Relaxed structures: Li2FeNi3O8

In Li2FeNi3O8, a fraction x of the Li atoms was replaced by Ag. Every composition used one cell of 14 atoms with 2 of these sites, and the atoms and the lattice relaxed.

Ag2FeNi3O8 (R-3m), spin-polarized, relaxed in PBEsol (Quantum ESPRESSO):
{"group": "R-3m", "cell": {"a": 6.002, "c": 13.998}, "sites": [["Ag", "6c", 0, 0, 0.1141], ["Fe", "3b", 0, 0, 0.5], ["Ni", "9e", 0, 0.5, 0], ["O", "6c", 0, 0, 0.2673], ["O", "18h", 0.0629, 0.5315, 0.2562]]}
